Relaxed structures: NaCuTiS3

In NaCuTiS3, one Cu atom in 8 was replaced by Ni or Pt. All runs used one cell of 48 atoms, in which the atoms and the lattice relaxed.

NaCuTiS3 (Pnma), relaxed in r2SCAN:
{"group": "Pnma", "cell": {"a": 12.879, "b": 3.573, "c": 9.586}, "sites": [["Cu", "4c", 0.0115, 0.25, 0.0947], ["Na", "4c", 0.2339, 0.75, 0.0426], ["S", "4c", 0.0948, 0.75, 0.5654], ["S", "4c", 0.099, 0.25, 0.8729], ["S", "4c", 0.1336, 0.25, 0.2611], ["Ti", "4c", 0.0114, 0.75, 0.3258]]}

NaCuTiS3 (Pnma), relaxed in PBEsol:
{"group": "Pnma", "cell": {"a": 12.819, "b": 3.531, "c": 9.47}, "sites": [["Cu", "4c", 0.0121, 0.25, 0.0956], ["Na", "4c", 0.2339, 0.75, 0.0474], ["S", "4c", 0.0942, 0.75, 0.5656], ["S", "4c", 0.0999, 0.25, 0.8732], ["S", "4c", 0.135, 0.25, 0.2627], ["Ti", "4c", 0.0118, 0.75, 0.3254]]}

NaCuTiS3 (Pnma), relaxed in r2SCAN+rVV10:
{"group": "Pnma", "cell": {"a": 12.699, "b": 3.56, "c": 9.543}, "sites": [["Cu", "4c", 0.0119, 0.25, 0.0946], ["Na", "4c", 0.2331, 0.75, 0.0427], ["S", "4c", 0.0959, 0.75, 0.5656], ["S", "4c", 0.1007, 0.25, 0.8726], ["S", "4c", 0.1361, 0.25, 0.2611], ["Ti", "4c", 0.0121, 0.75, 0.3259]]}

NaCuTiS3 (Pnma), relaxed in HSE06:
{"group": "Pnma", "cell": {"a": 12.969, "b": 3.567, "c": 9.589}, "sites": [["Cu", "4c", 0.0127, 0.25, 0.0947], ["Na", "4c", 0.2341, 0.75, 0.0417], ["S", "4c", 0.0931, 0.75, 0.5647], ["S", "4c", 0.0984, 0.25, 0.8692], ["S", "4c", 0.1325, 0.25, 0.2647], ["Ti", "4c", 0.0115, 0.75, 0.3258]]}

NaCuTiS3 (Pnma), relaxed in HISS:
{"group": "Pnma", "cell": {"a": 12.915, "b": 3.565, "c": 9.57}, "sites": [["Cu", "4c", 0.0129, 0.25, 0.094], ["Na", "4c", 0.2342, 0.75, 0.0374], ["S", "4c", 0.0929, 0.75, 0.5647], ["S", "4c", 0.0975, 0.25, 0.8679], ["S", "4c", 0.1324, 0.25, 0.2648], ["Ti", "4c", 0.0121, 0.75, 0.3265]]}

Ni substituting for Cu in NaCuTiS3 (Pnma), 1 in 8, spin-polarized, relaxed in r2SCAN:
48
Lattice="0 7.1264 0 -0.0005 -3.5632 -9.5732 -12.9059 0 -0.0008" pbc="T T T"
Na -9.886 -2.672 -9.198
Na -9.891 0.891 -9.179
S -7.686 -0.891 -8.927
S -7.686 2.673 -8.927
Cu -12.759 -0.891 -8.681
Cu -12.759 2.672 -8.681
S -1.282 -2.672 -8.37
S -1.282 0.891 -8.371
Ti -6.295 -2.672 -7.909
Ti -6.311 0.891 -7.89
S -4.732 -0.889 -7.279
S -4.732 2.67 -7.279
S -11.185 -0.891 -7.09
S -11.185 2.673 -7.09
Ti -12.759 0.891 -6.471
Ti -12.758 4.454 -6.471
S -7.721 0.891 -5.977
S -7.696 4.454 -5.94
Cu -6.288 -0.889 -5.665
Cu -6.288 2.671 -5.665
S -1.223 -0.891 -5.426
S -1.223 2.673 -5.426
Na -3.421 0.891 -5.196
Na -3.426 4.454 -5.215
Na -9.475 -0.885 -4.359
Na -9.475 2.666 -4.359
S -11.687 0.891 -4.177
S -11.685 4.454 -4.177
Cu -6.547 0.891 -3.862
Ni -6.589 4.454 -3.823
S -5.17 -0.941 -3.558
S -5.17 2.723 -3.558
Ti -0.15 -0.892 -3.134
Ti -0.15 2.674 -3.134
S -1.727 0.891 -2.516
S -1.725 4.454 -2.512
S -8.165 0.891 -2.301
S -8.2 4.454 -2.286
Ti -6.624 2.708 -1.658
Ti -6.624 6.2 -1.658
S -11.631 2.671 -1.232
S -11.631 6.237 -1.232
Cu -0.157 0.891 -0.92
Cu -0.153 4.454 -0.919
S -5.245 0.891 -0.62
S -5.23 4.454 -0.601
Na -3.032 2.663 -0.429
Na -3.032 6.245 -0.429

Ni substituting for Cu in NaCuTiS3 (Pnma), 1 in 8, spin-polarized, relaxed in PBEsol (doubtful):
48
Lattice="0 7.0241 0 -0.0204 -3.512 -9.4445 -12.8687 0 -0.0277" pbc="T T T"
Na -9.851 -2.634 -9.066
Na -9.857 0.878 -9.062
S -7.672 -0.872 -8.822
S -7.672 2.628 -8.822
Cu -12.732 -0.878 -8.577
Cu -12.732 2.634 -8.577
S -1.3 -2.634 -8.251
S -1.3 0.878 -8.252
Ti -6.291 -2.634 -7.811
Ti -6.29 0.878 -7.8
S -4.706 -0.877 -7.208
S -4.706 2.633 -7.208
S -11.144 -0.878 -7.009
S -11.144 2.634 -7.009
Ti -12.716 0.878 -6.398
Ti -12.715 4.39 -6.397
S -7.717 0.878 -5.907
S -7.701 4.39 -5.872
Cu -6.282 -0.883 -5.617
Cu -6.282 2.639 -5.617
S -1.229 -0.878 -5.353
S -1.229 2.634 -5.353
Na -3.453 0.878 -5.17
Na -3.451 4.39 -5.207
Na -9.426 -0.876 -4.263
Na -9.426 2.632 -4.263
S -11.663 0.878 -4.141
S -11.661 4.39 -4.14
Cu -6.524 0.878 -3.812
Ni -6.593 4.39 -3.775
S -5.164 -0.935 -3.536
S -5.164 2.691 -3.536
Ti -0.175 -0.879 -3.096
Ti -0.175 2.635 -3.096
S -1.75 0.878 -2.487
S -1.748 4.39 -2.483
S -8.171 0.878 -2.284
S -8.202 4.39 -2.273
Ti -6.624 2.675 -1.662
Ti -6.624 6.105 -1.662
S -11.594 2.632 -1.241
S -11.594 6.148 -1.241
Cu -0.165 0.878 -0.914
Cu -0.161 4.39 -0.914
S -5.245 0.878 -0.635
S -5.218 4.39 -0.614
Na -3.051 2.621 -0.449
Na -3.051 6.159 -0.449

Ni substituting for Cu in NaCuTiS3 (Pnma), 1 in 8, spin-polarized, relaxed in r2SCAN+rVV10:
48
Lattice="0 7.0976 0 -0.0037 -3.5488 -9.5308 -12.7328 0 -0.0051" pbc="T T T"
Na -9.768 -2.662 -9.151
Na -9.773 0.887 -9.138
S -7.597 -0.887 -8.894
S -7.597 2.661 -8.894
Cu -12.587 -0.887 -8.642
Cu -12.587 2.662 -8.642
S -1.289 -2.662 -8.322
S -1.29 0.887 -8.323
Ti -6.205 -2.662 -7.885
Ti -6.218 0.887 -7.864
S -4.638 -0.885 -7.255
S -4.638 2.66 -7.255
S -11.006 -0.887 -7.057
S -11.006 2.662 -7.057
Ti -12.583 0.887 -6.439
Ti -12.582 4.436 -6.439
S -7.641 0.887 -5.962
S -7.615 4.436 -5.924
Cu -6.203 -0.885 -5.651
Cu -6.203 2.66 -5.651
S -1.222 -0.887 -5.397
S -1.222 2.662 -5.397
Na -3.389 0.887 -5.18
Na -3.392 4.436 -5.206
Na -9.342 -0.881 -4.343
Na -9.342 2.655 -4.343
S -11.522 0.887 -4.155
S -11.52 4.436 -4.155
Cu -6.463 0.887 -3.854
Ni -6.506 4.436 -3.818
S -5.082 -0.938 -3.55
S -5.082 2.712 -3.55
Ti -0.16 -0.888 -3.113
Ti -0.16 2.663 -3.113
S -1.739 0.887 -2.498
S -1.736 4.436 -2.494
S -8.085 0.887 -2.297
S -8.118 4.436 -2.284
Ti -6.541 2.696 -1.658
Ti -6.541 6.176 -1.658
S -11.455 2.66 -1.228
S -11.455 6.212 -1.228
Cu -0.161 0.887 -0.91
Cu -0.157 4.436 -0.909
S -5.157 0.887 -0.63
S -5.144 4.436 -0.609
Na -2.978 2.653 -0.42
Na -2.978 6.219 -0.42

Ni substituting for Cu in NaCuTiS3 (Pnma), 1 in 8, spin-polarized, relaxed in HISS:
48
Lattice="0 7.1191 0 0.0128 -3.5595 -9.5649 -12.9319 0 0.0171" pbc="T T T"
Na -9.888 -2.67 -9.222
Na -9.895 0.89 -9.186
S -7.658 -0.892 -8.918
S -7.658 2.671 -8.918
Cu -12.754 -0.89 -8.663
Cu -12.754 2.67 -8.663
S -1.252 -2.67 -8.319
S -1.253 0.89 -8.319
Ti -6.292 -2.67 -7.888
Ti -6.304 0.89 -7.88
S -4.743 -0.889 -7.297
S -4.743 2.669 -7.297
S -11.214 -0.89 -7.027
S -11.214 2.67 -7.027
Ti -12.771 0.89 -6.442
Ti -12.771 4.449 -6.441
S -7.708 0.89 -6.017
S -7.7 4.449 -5.989
Cu -6.274 -0.89 -5.656
Cu -6.274 2.67 -5.656
S -1.196 -0.89 -5.418
S -1.196 2.67 -5.418
Na -3.424 0.89 -5.135
Na -3.43 4.449 -5.142
Na -9.497 -0.883 -4.413
Na -9.497 2.663 -4.413
S -11.73 0.89 -4.16
S -11.728 4.449 -4.159
Cu -6.599 0.89 -3.861
Ni -6.605 4.449 -3.813
S -5.189 -0.91 -3.488
S -5.189 2.69 -3.488
Ti -0.154 -0.891 -3.137
Ti -0.154 2.67 -3.137
S -1.711 0.89 -2.55
S -1.71 4.449 -2.549
S -8.17 0.89 -2.247
S -8.193 4.449 -2.224
Ti -6.632 2.691 -1.642
Ti -6.632 6.208 -1.642
S -11.672 2.67 -1.26
S -11.672 6.229 -1.26
Cu -0.17 0.89 -0.914
Cu -0.17 4.449 -0.914
S -5.278 0.89 -0.597
S -5.266 4.449 -0.59
Na -3.037 2.663 -0.376
Na -3.037 6.236 -0.376

Pt substituting for Cu in NaCuTiS3 (Pnma), 1 in 8, relaxed in r2SCAN:
48
Lattice="0 7.1285 0 0.0231 -3.5642 -9.6138 -12.908 0 0.0313" pbc="T T T"
Na -9.826 -2.673 -9.218
Na -9.86 0.891 -9.072
S -7.644 -0.883 -8.989
S -7.644 2.665 -8.989
Cu -12.742 -0.892 -8.659
Cu -12.742 2.674 -8.659
S -1.252 -2.673 -8.382
S -1.253 0.891 -8.382
Ti -6.25 -2.673 -7.977
Ti -6.273 0.891 -7.941
S -4.703 -0.892 -7.3
S -4.703 2.674 -7.3
S -11.169 -0.892 -7.06
S -11.169 2.675 -7.06
Ti -12.736 0.891 -6.43
Ti -12.736 4.455 -6.43
S -7.758 4.455 -6.126
S -7.712 0.891 -6.03
Cu -6.318 -0.907 -5.736
Cu -6.318 2.689 -5.736
S -1.204 -0.894 -5.425
S -1.204 2.676 -5.425
Na -3.411 0.891 -5.302
Na -3.44 4.455 -5.22
Na -9.428 -0.887 -4.355
Na -9.428 2.669 -4.355
S -11.668 0.891 -4.136
S -11.664 4.455 -4.135
Cu -6.511 0.891 -3.912
Pt -6.698 4.455 -3.792
S -5.114 -0.859 -3.576
S -5.114 2.641 -3.576
Ti -0.138 -0.891 -3.127
Ti -0.138 2.673 -3.127
S -1.709 0.891 -2.509
S -1.705 4.455 -2.502
S -8.148 0.891 -2.341
S -8.323 4.455 -2.126
Ti -6.634 2.73 -1.678
Ti -6.634 6.181 -1.678
S -11.632 2.671 -1.172
S -11.632 6.24 -1.172
Cu -0.148 0.891 -0.9
Cu -0.14 4.455 -0.897
S -5.253 0.891 -0.635
S -5.21 4.455 -0.598
Na -3.05 2.656 -0.415
Na -3.05 6.255 -0.415

Pt substituting for Cu in NaCuTiS3 (Pnma), 1 in 8, relaxed in PBEsol:
48
Lattice="0 7.04 0 0.0179 -3.52 -9.4979 -12.8509 0 0.0241" pbc="T T T"
Na -9.787 -2.64 -9.061
S -7.606 -0.873 -8.876
Na -9.815 0.88 -8.941
S -7.606 2.633 -8.876
Cu -12.677 -0.881 -8.555
Cu -12.677 2.641 -8.555
S -1.258 -2.64 -8.285
S -1.258 0.88 -8.286
Ti -6.21 -2.64 -7.868
Ti -6.245 0.88 -7.846
S -4.657 -0.878 -7.23
S -4.657 2.638 -7.23
S -11.101 -0.882 -6.971
S -11.101 2.643 -6.971
Ti -12.675 0.88 -6.364
Ti -12.674 4.4 -6.364
S -7.735 4.4 -6.055
S -7.692 0.88 -5.958
Cu -6.271 -0.883 -5.684
Cu -6.271 2.643 -5.684
S -1.196 -0.883 -5.365
S -1.196 2.643 -5.365
Na -3.404 0.88 -5.249
Na -3.435 4.4 -5.189
Na -9.386 -0.876 -4.27
Na -9.386 2.636 -4.27
S -11.625 0.88 -4.094
S -11.62 4.4 -4.092
Cu -6.52 0.88 -3.848
Pt -6.697 4.4 -3.774
S -5.097 -0.849 -3.53
S -5.097 2.609 -3.53
Ti -0.147 -0.88 -3.091
Ti -0.147 2.64 -3.091
S -1.725 0.88 -2.495
S -1.721 4.4 -2.488
S -8.143 0.88 -2.288
S -8.297 4.4 -2.084
Ti -6.613 2.692 -1.659
Ti -6.613 6.108 -1.659
S -11.571 2.637 -1.168
S -11.571 6.163 -1.168
Cu -0.158 0.88 -0.903
Cu -0.149 4.4 -0.9
S -5.238 0.88 -0.633
S -5.191 4.4 -0.599
Na -3.038 2.624 -0.454
Na -3.038 6.176 -0.454

Pt substituting for Cu in NaCuTiS3 (Pnma), 1 in 8, relaxed in r2SCAN+rVV10:
48
Lattice="0 7.1004 0 0.0082 -3.5502 -9.5725 -12.7325 0 0.0115" pbc="T T T"
Na -9.717 -2.663 -9.195
Na -9.752 0.888 -9.063
S -7.568 -0.879 -8.958
S -7.568 2.655 -8.958
Cu -12.577 -0.888 -8.64
Cu -12.577 2.663 -8.64
S -1.268 -2.663 -8.338
S -1.268 0.888 -8.338
Ti -6.172 -2.663 -7.954
Ti -6.194 0.888 -7.919
S -4.619 -0.889 -7.284
S -4.619 2.664 -7.284
S -10.993 -0.889 -7.051
S -10.993 2.664 -7.051
Ti -12.56 0.888 -6.418
Ti -12.559 4.438 -6.418
S -7.684 4.438 -6.11
S -7.637 0.888 -6.016
Cu -6.234 -0.901 -5.723
Cu -6.234 2.676 -5.723
S -1.208 -0.89 -5.401
S -1.208 2.665 -5.401
Na -3.385 0.888 -5.292
Na -3.416 4.438 -5.216
Na -9.295 -0.885 -4.347
Na -9.295 2.66 -4.347
S -11.503 0.888 -4.135
S -11.498 4.438 -4.134
Cu -6.435 0.888 -3.906
Pt -6.617 4.438 -3.792
S -5.026 -0.854 -3.57
S -5.026 2.629 -3.57
Ti -0.153 -0.887 -3.114
Ti -0.153 2.663 -3.114
S -1.724 0.888 -2.495
S -1.72 4.438 -2.488
S -8.072 0.888 -2.337
S -8.244 4.438 -2.128
Ti -6.552 2.718 -1.682
Ti -6.552 6.157 -1.682
S -11.458 2.66 -1.19
S -11.458 6.215 -1.19
Cu -0.154 0.888 -0.894
Cu -0.146 4.438 -0.891
S -5.169 0.888 -0.647
S -5.126 4.438 -0.611
Na -2.998 2.646 -0.405
Na -2.998 6.23 -0.405

Pt substituting for Cu in NaCuTiS3 (Pnma), 1 in 8, relaxed in HSE06:
48
Lattice="0 7.1117 0 0.0502 -3.5559 -9.6181 -12.9943 0 0.0675" pbc="T T T"
Na -9.885 -2.667 -9.224
S -7.657 -0.883 -8.972
Na -9.924 0.889 -9.026
S -7.657 2.661 -8.972
Cu -12.78 -0.89 -8.632
Cu -12.78 2.668 -8.632
S -1.233 -2.667 -8.36
S -1.234 0.889 -8.359
Ti -6.272 -2.667 -7.956
Ti -6.295 0.889 -7.92
S -4.729 -0.889 -7.313
S -4.729 2.667 -7.313
S -11.237 -0.89 -6.991
S -11.237 2.668 -6.991
Ti -12.811 0.889 -6.411
Ti -12.811 4.445 -6.411
S -7.771 4.445 -6.107
S -7.738 0.889 -6.046
Cu -6.327 -0.901 -5.714
Cu -6.327 2.679 -5.714
S -1.174 -0.892 -5.429
S -1.174 2.67 -5.429
Na -3.39 0.889 -5.299
Na -3.42 4.445 -5.215
Na -9.503 -0.879 -4.339
Na -9.503 2.657 -4.339
S -11.761 0.889 -4.11
S -11.756 4.445 -4.11
Cu -6.549 0.889 -3.893
Pt -6.709 4.445 -3.769
S -5.153 -0.869 -3.509
S -5.153 2.647 -3.509
Ti -0.124 -0.889 -3.127
Ti -0.124 2.667 -3.127
S -1.704 0.889 -2.557
S -1.701 4.445 -2.551
S -8.186 0.889 -2.293
S -8.336 4.445 -2.092
Ti -6.679 2.724 -1.645
Ti -6.679 6.165 -1.645
S -11.714 2.667 -1.174
S -11.714 6.223 -1.174
Cu -0.171 0.889 -0.907
Cu -0.167 4.445 -0.902
S -5.31 0.889 -0.6
S -5.265 4.445 -0.565
Na -3.052 2.65 -0.42
Na -3.052 6.24 -0.42
